Relaxed structures: CoFe2O4

In CoFe2O4, every Fe atom was replaced by Al, Mn or Ru. Each began in the structure of CoFe2O4, and the atoms and the lattice relaxed within its symmetry.

CoFe2O4 (Fd-3m), spin-polarized, unstable to distortion according to a learned potential, relaxed in PBEsol (Quantum ESPRESSO) (doubtful):
{"group": "Fd-3m", "origin": 2, "cell": {"a": 7.984}, "sites": [["Co", "8a", 0.125, 0.125, 0.125], ["Fe", "16d", 0, 0, 0.5], ["O", "32e", 0.008, 0.008, 0.742]]}

CoMn2O4 (Fd-3m), spin-polarized, not the ground state, unstable to distortion according to a learned potential, relaxed in PBEsol (Quantum ESPRESSO) (doubtful):
{"group": "Fd-3m", "origin": 2, "cell": {"a": 8.1}, "sites": [["Co", "8a", 0.125, 0.125, 0.125], ["Mn", "16d", 0, 0, 0.5], ["O", "32e", 0.0108, 0.0108, 0.7392]]}

CoAl2O4 (Fd-3m), held on the lattice of CoFe2O4, spin-polarized, relaxed in PBEsol (Quantum ESPRESSO) (doubtful):
{"group": "Fd-3m", "origin": 2, "cell": {"a": 7.984}, "sites": [["Al", "16d", 0, 0, 0.5], ["Co", "8a", 0.125, 0.125, 0.125], ["O", "32e", 0.0135, 0.0135, 0.7365]]}
